Relaxed structures: CdZnO2

Films of CdZnO2 with (11-20) faces were cut to different thicknesses. Each has the bulk's composition, and bare surfaces. Indices refer to the conventional cell of the ordered crystal (P3m1). The in-plane lattice was held at the bulk's, and all atoms relaxed.

The (11-20) surface of CdZnO2 (P3m1), 3.4 Å film, relaxed in PBE (GPAW):
8
Lattice="5.6779 0 0 0 5.9414 0 0 0 14.7214" pbc="T T F"
O 0.95 2.839 6.499
O 3.514 5.009 6.59
Cd 5.564 4.636 6.739
Zn 2.686 3.36 7.015
Zn 2.686 0.389 7.706
Cd 5.564 1.665 7.982
O 3.514 2.038 8.132
O 0.95 5.81 8.222

The (11-20) surface of CdZnO2 (P3m1), 5.2 Å film, relaxed in PBE (GPAW):
12
Lattice="5.6779 0 0 0 5.9414 0 0 0 16.4428" pbc="T T F"
O 0.894 2.868 6.398
Cd 5.567 4.726 6.559
O 3.482 4.986 6.621
Zn 2.681 3.271 6.819
Zn 2.857 0.095 8.221
Cd 0.031 1.913 8.221
O 3.462 2.034 8.221
O 0.867 5.844 8.221
Zn 2.681 3.271 9.624
O 3.482 4.986 9.822
Cd 5.567 4.726 9.884
O 0.894 2.868 10.045

The (11-20) surface of CdZnO2 (P3m1), 6.9 Å film, relaxed in PBE (GPAW):
16
Lattice="5.6779 0 0 0 5.9414 0 0 0 18.1643" pbc="T T F"
O 0.906 2.898 6.346
Cd 5.577 4.746 6.576
O 3.485 4.95 6.675
Zn 2.669 3.242 6.922
Cd 5.67 1.945 8.1
Zn 2.833 0.079 8.184
O 0.848 5.878 8.21
O 3.442 2.009 8.257
O 3.442 4.98 9.908
O 0.848 2.907 9.954
Zn 2.833 3.049 9.98
Cd 5.67 4.915 10.064
Zn 2.669 0.271 11.242
O 3.485 1.979 11.489
Cd 5.577 1.775 11.588
O 0.906 5.869 11.818
